Crystal record: Ti4SeS (P-6m2)

Ti4SeS was modelled from Hf4SeS (P-6m2) by replacing Hf by Ti.

How was it computed?
We optimised the atoms and lattice with plane-wave r2SCAN in our DFT code, keeping the symmetry. For comparison we relaxed it with PBEsol (our DFT code).

Computing times, on virtual CPUs of a shared AMD EPYC server
Method | k-points | One run
r2SCAN (our DFT code) | 13×13×3 | 37 s on 1 CPU
PBEsol (our DFT code) | 13×13×3 | 23 s on 1 CPU
revTPSS (VASP) | 13×13×3 | not given
HSE06 (our DFT code) | 11×11×3 | 83 s on 4 CPUs
HSE03 (our DFT code) | 11×11×3 | 54 s on 4 CPUs
One run is the wall time to compute the 6-atom cell from scratch, at fixed geometry with those k-points, plus any analysis of its bands, orbitals and charges, which differs between methods.

The formation energy's elemental references include the S8 molecule. The plasma energy is the unscreened one, from the bands' slopes on the Fermi surface, which was sampled on a fine grid of its own, and not on the k-mesh. It is not the plasmon's energy, which is shifted by transitions between bands. Among metals that have been measured, Drude fits to optical data mostly come within 10% of such values for simple and noble metals. They are up to about 40% lower for transition metals and their compounds, and lower still for strongly correlated ones. The mean over directions is a root mean square. The product ρλ of resistivity and mean free path follows from the Fermi surface alone, which was sampled on a fine grid of its own, and not on the k-mesh. It assumes one mean free path λ for all electrons, and gives neither ρ nor λ by itself. The smaller it is, the less resistivity a thin film's or wire's surfaces add. As a guide to real films it is rough: among metals that have been measured, fits to resistivity against thickness match it for some, and are larger for most, at times tenfold. The mean over directions is a harmonic one.

What does the calculation predict?
Formation energy (eV/atom): r2SCAN gives −0.963, PBEsol gives −0.924
Volume per atom (Å³): r2SCAN gives 16.78, PBEsol gives 16.22
Drude plasma energy (mean over directions), in eV: PBEsol gives 1.57
Resistivity times mean free path, ρλ (mean over directions), in 10⁻¹⁶ Ω m²: PBEsol gives 37.7

It has no band gap in r2SCAN, and the states at the Fermi level are mainly Ti d. It has none in HSE06 or HSE03 either.

What is known of its stability?
At 0 K, r2SCAN finds no imaginary vibration in a supercell of 300 atoms.

Where are the atoms?
data_Ti4SeS
_symmetry_space_group_name_H-M 'P-6m2'
_symmetry_Int_Tables_number 187
_cell_length_a 3.241
_cell_length_b 3.241
_cell_length_c 11.069
_cell_angle_alpha 90
_cell_angle_beta 90
_cell_angle_gamma 120
loop_
_atom_site_label
_atom_site_fract_x
_atom_site_fract_y
_atom_site_fract_z
S1 0.6667 0.3333 0.5
Se1 0.6667 0.3333 0
Ti1 0 0 0.1612
Ti2 0.3333 0.6667 0.353